GaAlS3 (Cmc21)

The starting structure is a calculated one from the Alexandria database (agm002135298).

HSE06+D3: hybrid DFT (VASP), gave the structure
r2SCAN+D3(BJ): meta-GGA DFT (VASP), relaxed for itself
PET-OMAD-S+D3(BJ): machine-learned potential, relaxed for itself

Computing times, on virtual CPUs of a shared Intel Xeon server
Method | k-points | One run
HSE06+D3 (VASP) | 4×3×4 | not given
r2SCAN+D3(BJ) (VASP) | 7×4×7 | not given
SCAN (VASP) | 7×4×7 | not given
TASK (GPAW) | 7×4×7 | 6.8 min on 8 CPUs
PBE0 (VASP) | 4×2×4 | not given
PET-OMAD-S+D3(BJ) | n/a | under 1 s on 1 CPU
One run is the wall time to compute the 10-atom cell from scratch, at fixed geometry with those k-points, plus any analysis of its bands, orbitals and charges, which differs between methods. Semilocal runs correct the energies, forces and stresses of HSE06+D3 (VASP) for a coarse k-mesh, and a single run's time leaves them out.

The formation energy's elemental references include the S8 molecule. HSE06+D3 (VASP): In tests on layered crystals, this functional mostly had a layer's own lattice within 1%, but put the layers 2 to 3% too far apart. The HSE06+D3 k-mesh is coarse, which can put its gap about 0.05 eV off.

The crystal is orthorhombic (Cmc21). Its primitive cell in POSCAR format:
GaAlS3
1.0
0 -3.5915 0
-5.8562 0 0
0 -1.7957 -9.3657
Al S Ga
2 6 2
Direct
0.3282 0.5606 0.3436
0.6718 0.0606 0.6564
0.1136 0.8772 0.7728
0.8864 0.3772 0.2272
0.2265 0.2968 0.5469
0.7735 0.7968 0.4531
0.4295 0.8263 0.1409
0.5705 0.3263 0.8591
0.1198 0.4997 0.7604
0.8802 0.9997 0.2396

Al has 6 S at 2.36 to 2.49 Å; Ga has 4 S at 2.21 to 2.33 Å.

Property | HSE06+D3 | r2SCAN+D3(BJ) | PET-OMAD-S+D3(BJ)
Band gap (eV) | 3.62 | 2.93 | n/a
Formation energy (eV/atom) | n/a | −1.095 | −1.019
Volume per atom (Å³) | 19.70 | 19.38 | 18.45
Bulk modulus (GPa) | n/a | n/a | 53
Harmonic-mean electron mass (m_e) | n/a | 0.457 | n/a

In HSE06+D3 the gap is indirect.

At 0 K, PET-OMAD-S+D3(BJ) finds no imaginary vibration in a supercell of 80 atoms.